Relaxed structures: Li2SrSiO4

In Li2SrSiO4, every Sr atom was replaced by Ca or Pb. Each began in the structure of Li2SrSiO4, and the atoms and the lattice relaxed within its symmetry.

Li2CaSiO4 (P3121), held on the lattice of Li2SrSiO4, relaxed in PBEsol (VASP):
{"group": "P3_121", "cell": {"a": 5.012, "c": 12.423}, "sites": [["Ca", "3b", 0, 0.4471, "1/6"], ["Li", "6c", 0.0926, 0.4226, 0.9211], ["O", "6c", 0.0568, 0.4611, 0.559], ["O", "6c", 0.1023, 0.7939, 0.986], ["Si", "3a", 0, 0.2444, "2/3"]]}
